Relaxed structures: C4H5NO4S

Biaxial strain was applied to C4H5NO4S in the (100) plane. Positive strain is tensile. The atoms and the rest of the lattice relaxed, so that the only stress is the imposed one.

C4H5NO4S (P-1), relaxed in r2SCAN+D3(BJ):
{"group": "P-1", "cell": {"a": 6.192, "b": 7.392, "c": 7.623, "alpha": 62.06, "beta": 73.94, "gamma": 78.0}, "sites": [["C", "2i", 0.137, 0.2511, 0.2693], ["C", "2i", 0.2169, 0.4468, 0.1185], ["C", "2i", 0.2671, 0.5844, 0.1665], ["C", "2i", 0.3178, 0.7978, 0.029], ["H", "2i", 0.0764, 0.0627, 0.5848], ["H", "2i", 0.1883, 0.9036, 0.0716], ["H", "2i", 0.2159, 0.49, 0.9624], ["H", "2i", 0.3227, 0.8297, 0.8739], ["H", "2i", 0.4784, 0.823, 0.0434], ["N", "2i", 0.1503, 0.1945, 0.4669], ["O", "2i", 0.0497, 0.1413, 0.2315], ["O", "2i", 0.2423, 0.2797, 0.7159], ["O", "2i", 0.268, 0.536, 0.365], ["O", "2i", 0.449, 0.7606, 0.5526], ["S", "2i", 0.3207, 0.298, 0.5151]]}

C4H5NO4S (P-1), -1% biaxial strain in the (100) plane, relaxed in r2SCAN+D3(BJ):
{"group": "P-1", "cell": {"a": 6.266, "b": 7.314, "c": 7.544, "alpha": 62.07, "beta": 74.39, "gamma": 77.97}, "sites": [["C", "2i", 0.1378, 0.2511, 0.2673], ["C", "2i", 0.2184, 0.447, 0.1137], ["C", "2i", 0.268, 0.5874, 0.1607], ["C", "2i", 0.3194, 0.802, 0.0205], ["H", "2i", 0.0753, 0.0647, 0.586], ["H", "2i", 0.1908, 0.9108, 0.0596], ["H", "2i", 0.2185, 0.4882, 0.9564], ["H", "2i", 0.3274, 0.8319, 0.8639], ["H", "2i", 0.4767, 0.8272, 0.0381], ["N", "2i", 0.1498, 0.1962, 0.4667], ["O", "2i", 0.0507, 0.1397, 0.2301], ["O", "2i", 0.2383, 0.2869, 0.7169], ["O", "2i", 0.2671, 0.5414, 0.3608], ["O", "2i", 0.4553, 0.7605, 0.5479], ["S", "2i", 0.3173, 0.3016, 0.5159]]}

C4H5NO4S (P-1), -1% biaxial strain in the (100) plane, relaxed in rVV10:
{"group": "P-1", "cell": {"a": 6.4, "b": 7.246, "c": 7.474, "alpha": 63.29, "beta": 74.08, "gamma": 77.47}, "sites": [["C", "2i", 0.136, 0.252, 0.2671], ["C", "2i", 0.2158, 0.4471, 0.114], ["C", "2i", 0.2673, 0.589, 0.1616], ["C", "2i", 0.3174, 0.8039, 0.0213], ["H", "2i", 0.0788, 0.0642, 0.5869], ["H", "2i", 0.1908, 0.9163, 0.0616], ["H", "2i", 0.214, 0.4866, 0.9559], ["H", "2i", 0.3241, 0.831, 0.8637], ["H", "2i", 0.4735, 0.8292, 0.037], ["N", "2i", 0.1511, 0.1961, 0.4679], ["O", "2i", 0.0459, 0.1411, 0.2288], ["O", "2i", 0.2418, 0.2891, 0.7237], ["O", "2i", 0.2694, 0.5459, 0.3633], ["O", "2i", 0.4542, 0.7655, 0.548], ["S", "2i", 0.3199, 0.3006, 0.5193]]}

C4H5NO4S (P-1), +1% biaxial strain in the (100) plane, relaxed in r2SCAN+D3(BJ):
{"group": "P-1", "cell": {"a": 6.133, "b": 7.462, "c": 7.696, "alpha": 62.07, "beta": 73.42, "gamma": 78.07}, "sites": [["C", "2i", 0.1368, 0.2512, 0.271], ["C", "2i", 0.2153, 0.4469, 0.1227], ["C", "2i", 0.2658, 0.5822, 0.1717], ["C", "2i", 0.3157, 0.7945, 0.0366], ["H", "2i", 0.0782, 0.061, 0.5837], ["H", "2i", 0.1865, 0.8974, 0.0836], ["H", "2i", 0.2131, 0.4919, 0.9679], ["H", "2i", 0.3157, 0.8287, 0.8831], ["H", "2i", 0.48, 0.8196, 0.0464], ["N", "2i", 0.1517, 0.1928, 0.4667], ["O", "2i", 0.0495, 0.1426, 0.2329], ["O", "2i", 0.2466, 0.2734, 0.7146], ["O", "2i", 0.2685, 0.5318, 0.3685], ["O", "2i", 0.4428, 0.7591, 0.5586], ["S", "2i", 0.3243, 0.2953, 0.5136]]}

C4H5NO4S (P-1), +1% biaxial strain in the (100) plane, relaxed in rVV10:
{"group": "P-1", "cell": {"a": 6.253, "b": 7.392, "c": 7.625, "alpha": 63.29, "beta": 73.08, "gamma": 77.52}, "sites": [["C", "2i", 0.1346, 0.2525, 0.271], ["C", "2i", 0.2126, 0.4475, 0.1238], ["C", "2i", 0.2662, 0.5837, 0.1738], ["C", "2i", 0.3151, 0.7963, 0.0388], ["H", "2i", 0.081, 0.0603, 0.5844], ["H", "2i", 0.1883, 0.903, 0.0876], ["H", "2i", 0.208, 0.4917, 0.9683], ["H", "2i", 0.313, 0.8285, 0.8846], ["H", "2i", 0.4788, 0.8209, 0.0463], ["N", "2i", 0.1517, 0.1929, 0.4682], ["O", "2i", 0.0445, 0.1445, 0.2314], ["O", "2i", 0.2503, 0.2735, 0.7221], ["O", "2i", 0.2727, 0.5351, 0.3719], ["O", "2i", 0.4413, 0.7669, 0.5579], ["S", "2i", 0.3272, 0.2927, 0.5177]]}

C4H5NO4S (P-1), +2% biaxial strain in the (100) plane, relaxed in r2SCAN+D3(BJ):
{"group": "P-1", "cell": {"a": 6.071, "b": 7.537, "c": 7.772, "alpha": 62.07, "beta": 73.21, "gamma": 78.23}, "sites": [["C", "2i", 0.1365, 0.2508, 0.2728], ["C", "2i", 0.2141, 0.4461, 0.127], ["C", "2i", 0.2651, 0.5794, 0.1765], ["C", "2i", 0.3147, 0.7903, 0.0434], ["H", "2i", 0.0785, 0.0603, 0.5825], ["H", "2i", 0.1866, 0.8907, 0.0939], ["H", "2i", 0.2112, 0.4922, 0.9735], ["H", "2i", 0.3098, 0.8263, 0.892], ["H", "2i", 0.4828, 0.8151, 0.0493], ["N", "2i", 0.1516, 0.1918, 0.4669], ["O", "2i", 0.05, 0.143, 0.2342], ["O", "2i", 0.249, 0.2689, 0.7132], ["O", "2i", 0.2693, 0.5276, 0.3715], ["O", "2i", 0.4383, 0.7587, 0.5611], ["S", "2i", 0.3265, 0.2931, 0.5131]]}

C4H5NO4S (P-1), +2% biaxial strain in the (100) plane, relaxed in rVV10:
{"group": "P-1", "cell": {"a": 6.184, "b": 7.465, "c": 7.7, "alpha": 63.29, "beta": 72.92, "gamma": 77.7}, "sites": [["C", "2i", 0.1349, 0.2515, 0.2724], ["C", "2i", 0.2118, 0.4461, 0.1275], ["C", "2i", 0.265, 0.5808, 0.1779], ["C", "2i", 0.313, 0.7922, 0.0448], ["H", "2i", 0.0809, 0.0599, 0.5832], ["H", "2i", 0.1858, 0.8962, 0.0961], ["H", "2i", 0.2068, 0.4908, 0.9735], ["H", "2i", 0.3074, 0.8256, 0.8924], ["H", "2i", 0.4797, 0.8174, 0.0494], ["N", "2i", 0.152, 0.1918, 0.4679], ["O", "2i", 0.0459, 0.1436, 0.2325], ["O", "2i", 0.2521, 0.2699, 0.72], ["O", "2i", 0.2726, 0.5315, 0.3741], ["O", "2i", 0.4367, 0.7653, 0.5606], ["S", "2i", 0.3291, 0.2913, 0.5166]]}

C4H5NO4S (P-1), +2% biaxial strain in the (100) plane, other dimensions held, relaxed in r2SCAN+D3(BJ):
{"group": "P-1", "cell": {"a": 6.207, "b": 7.536, "c": 7.772, "alpha": 62.07, "beta": 73.65, "gamma": 77.76}, "sites": [["C", "2i", 0.1354, 0.2501, 0.2745], ["C", "2i", 0.2132, 0.4437, 0.1284], ["C", "2i", 0.2642, 0.5766, 0.1776], ["C", "2i", 0.3124, 0.7871, 0.0446], ["H", "2i", 0.0804, 0.0606, 0.5826], ["H", "2i", 0.1856, 0.889, 0.0925], ["H", "2i", 0.2095, 0.4893, 0.9752], ["H", "2i", 0.3095, 0.8222, 0.8929], ["H", "2i", 0.4756, 0.8111, 0.0533], ["N", "2i", 0.1513, 0.1914, 0.4684], ["O", "2i", 0.0478, 0.144, 0.2363], ["O", "2i", 0.2474, 0.2687, 0.7147], ["O", "2i", 0.2684, 0.5255, 0.3725], ["O", "2i", 0.447, 0.765, 0.555], ["S", "2i", 0.3233, 0.2906, 0.5159]]}

C4H5NO4S (P-1), +2% biaxial strain in the (100) plane, other dimensions held, relaxed in rVV10:
{"group": "P-1", "cell": {"a": 6.333, "b": 7.466, "c": 7.701, "alpha": 63.29, "beta": 73.28, "gamma": 77.27}, "sites": [["C", "2i", 0.1333, 0.2514, 0.2747], ["C", "2i", 0.21, 0.4446, 0.1296], ["C", "2i", 0.2636, 0.5786, 0.1797], ["C", "2i", 0.3109, 0.7894, 0.0467], ["H", "2i", 0.0842, 0.0595, 0.5835], ["H", "2i", 0.1873, 0.895, 0.0967], ["H", "2i", 0.2039, 0.4893, 0.9758], ["H", "2i", 0.3055, 0.8228, 0.8944], ["H", "2i", 0.4739, 0.8125, 0.0526], ["N", "2i", 0.1526, 0.1911, 0.4698], ["O", "2i", 0.0427, 0.146, 0.2353], ["O", "2i", 0.252, 0.269, 0.7218], ["O", "2i", 0.2713, 0.5295, 0.3759], ["O", "2i", 0.4451, 0.7702, 0.5559], ["S", "2i", 0.3266, 0.2888, 0.5193]]}
